Relaxed structures: SnZnO2

Hydrostatic pressure was applied to SnZnO2. The atoms and the lattice relaxed at each pressure.

SnZnO2 (P4mm), unstable to distortion according to a learned potential, relaxed in r2SCAN+D3(BJ) (our DFT code):
{"group": "P4mm", "cell": {"a": 3.869, "c": 12.434}, "sites": [["O", "2c", 0, 0.5, 0.0428], ["O", "2c", 0, 0.5, 0.3032], ["O", "2c", 0, 0.5, 0.663], ["Sn", "1a", 0, 0, 0.7556], ["Sn", "1b", 0.5, 0.5, 0.574], ["Sn", "1b", 0.5, 0.5, 0.9559], ["Zn", "1a", 0, 0, 0.0852], ["Zn", "1a", 0, 0, 0.3341], ["Zn", "1b", 0.5, 0.5, 0.277]]}

SnZnO2 (P4mm), unstable to distortion according to a learned potential, relaxed in PBE+D3(BJ) (our DFT code):
{"group": "P4mm", "cell": {"a": 3.911, "c": 12.341}, "sites": [["O", "2c", 0, 0.5, 0.0418], ["O", "2c", 0, 0.5, 0.3076], ["O", "2c", 0, 0.5, 0.6609], ["Sn", "1a", 0, 0, 0.7547], ["Sn", "1b", 0.5, 0.5, 0.5698], ["Sn", "1b", 0.5, 0.5, 0.9526], ["Zn", "1a", 0, 0, 0.0845], ["Zn", "1a", 0, 0, 0.3397], ["Zn", "1b", 0.5, 0.5, 0.2781]]}

SnZnO2 (P4mm), unstable to distortion according to a learned potential, relaxed in PBE+D3 (SIESTA):
{"group": "P4mm", "cell": {"a": 3.917, "c": 12.096}, "sites": [["O", "2c", 0, 0.5, 0.0479], ["O", "2c", 0, 0.5, 0.3066], ["O", "2c", 0, 0.5, 0.6568], ["Sn", "1a", 0, 0, 0.7544], ["Sn", "1b", 0.5, 0.5, 0.5612], ["Sn", "1b", 0.5, 0.5, 0.9534], ["Zn", "1a", 0, 0, 0.0938], ["Zn", "1a", 0, 0, 0.3453], ["Zn", "1b", 0.5, 0.5, 0.2695]]}

SnZnO2 (P4mm), at 1 GPa, relaxed in r2SCAN+D3(BJ) (our DFT code):
{"group": "P4mm", "cell": {"a": 3.855, "c": 12.125}, "sites": [["O", "2c", 0, 0.5, 0.0436], ["O", "2c", 0, 0.5, 0.304], ["O", "2c", 0, 0.5, 0.6614], ["Sn", "1a", 0, 0, 0.7565], ["Sn", "1b", 0.5, 0.5, 0.5702], ["Sn", "1b", 0.5, 0.5, 0.9543], ["Zn", "1a", 0, 0, 0.0884], ["Zn", "1a", 0, 0, 0.3385], ["Zn", "1b", 0.5, 0.5, 0.2741]]}

SnZnO2 (P4mm), at 1 GPa, relaxed in PBE+D3(BJ) (our DFT code):
{"group": "P4mm", "cell": {"a": 3.895, "c": 12.032}, "sites": [["O", "2c", 0, 0.5, 0.0429], ["O", "2c", 0, 0.5, 0.308], ["O", "2c", 0, 0.5, 0.6595], ["Sn", "1a", 0, 0, 0.7557], ["Sn", "1b", 0.5, 0.5, 0.566], ["Sn", "1b", 0.5, 0.5, 0.9512], ["Zn", "1a", 0, 0, 0.088], ["Zn", "1a", 0, 0, 0.3438], ["Zn", "1b", 0.5, 0.5, 0.2745]]}

SnZnO2 (P4mm), at 1 GPa, relaxed in PBE+D3 (SIESTA):
{"group": "P4mm", "cell": {"a": 3.907, "c": 11.891}, "sites": [["O", "2c", 0, 0.5, 0.0476], ["O", "2c", 0, 0.5, 0.3067], ["O", "2c", 0, 0.5, 0.657], ["Sn", "1a", 0, 0, 0.7562], ["Sn", "1b", 0.5, 0.5, 0.56], ["Sn", "1b", 0.5, 0.5, 0.9514], ["Zn", "1a", 0, 0, 0.0953], ["Zn", "1a", 0, 0, 0.3468], ["Zn", "1b", 0.5, 0.5, 0.2676]]}

SnZnO2 (P4mm), at 2 GPa, relaxed in r2SCAN+D3(BJ) (our DFT code):
{"group": "P4mm", "cell": {"a": 3.841, "c": 11.893}, "sites": [["O", "2c", 0, 0.5, 0.0442], ["O", "2c", 0, 0.5, 0.3044], ["O", "2c", 0, 0.5, 0.6603], ["Sn", "1a", 0, 0, 0.7573], ["Sn", "1b", 0.5, 0.5, 0.5674], ["Sn", "1b", 0.5, 0.5, 0.953], ["Zn", "1a", 0, 0, 0.091], ["Zn", "1a", 0, 0, 0.342], ["Zn", "1b", 0.5, 0.5, 0.2713]]}

SnZnO2 (P4mm), at 2 GPa, relaxed in PBE+D3 (SIESTA):
{"group": "P4mm", "cell": {"a": 3.898, "c": 11.728}, "sites": [["O", "2c", 0, 0.5, 0.047], ["O", "2c", 0, 0.5, 0.3076], ["O", "2c", 0, 0.5, 0.6569], ["Sn", "1a", 0, 0, 0.7573], ["Sn", "1b", 0.5, 0.5, 0.5586], ["Sn", "1b", 0.5, 0.5, 0.9494], ["Zn", "1a", 0, 0, 0.0957], ["Zn", "1a", 0, 0, 0.3492], ["Zn", "1b", 0.5, 0.5, 0.2668]]}

SnZnO2 (P4mm), at 4 GPa, relaxed in r2SCAN+D3(BJ) (our DFT code):
{"group": "P4mm", "cell": {"a": 3.817, "c": 11.556}, "sites": [["O", "2c", 0, 0.5, 0.045], ["O", "2c", 0, 0.5, 0.305], ["O", "2c", 0, 0.5, 0.6588], ["Sn", "1a", 0, 0, 0.7588], ["Sn", "1b", 0.5, 0.5, 0.5632], ["Sn", "1b", 0.5, 0.5, 0.9507], ["Zn", "1a", 0, 0, 0.0953], ["Zn", "1a", 0, 0, 0.3478], ["Zn", "1b", 0.5, 0.5, 0.2667]]}

SnZnO2 (P4mm), at 4 GPa, relaxed in PBE+D3(BJ) (our DFT code):
{"group": "P4mm", "cell": {"a": 3.854, "c": 11.457}, "sites": [["O", "2c", 0, 0.5, 0.0446], ["O", "2c", 0, 0.5, 0.3085], ["O", "2c", 0, 0.5, 0.6572], ["Sn", "1a", 0, 0, 0.7584], ["Sn", "1b", 0.5, 0.5, 0.5591], ["Sn", "1b", 0.5, 0.5, 0.9477], ["Zn", "1a", 0, 0, 0.0955], ["Zn", "1a", 0, 0, 0.3526], ["Zn", "1b", 0.5, 0.5, 0.266]]}

SnZnO2 (P4mm), at 4 GPa, relaxed in PBE+D3 (SIESTA):
{"group": "P4mm", "cell": {"a": 3.874, "c": 11.41}, "sites": [["O", "2c", 0, 0.5, 0.0474], ["O", "2c", 0, 0.5, 0.3082], ["O", "2c", 0, 0.5, 0.6558], ["Sn", "1a", 0, 0, 0.7589], ["Sn", "1b", 0.5, 0.5, 0.5548], ["Sn", "1b", 0.5, 0.5, 0.9467], ["Zn", "1a", 0, 0, 0.0997], ["Zn", "1a", 0, 0, 0.3543], ["Zn", "1b", 0.5, 0.5, 0.2627]]}
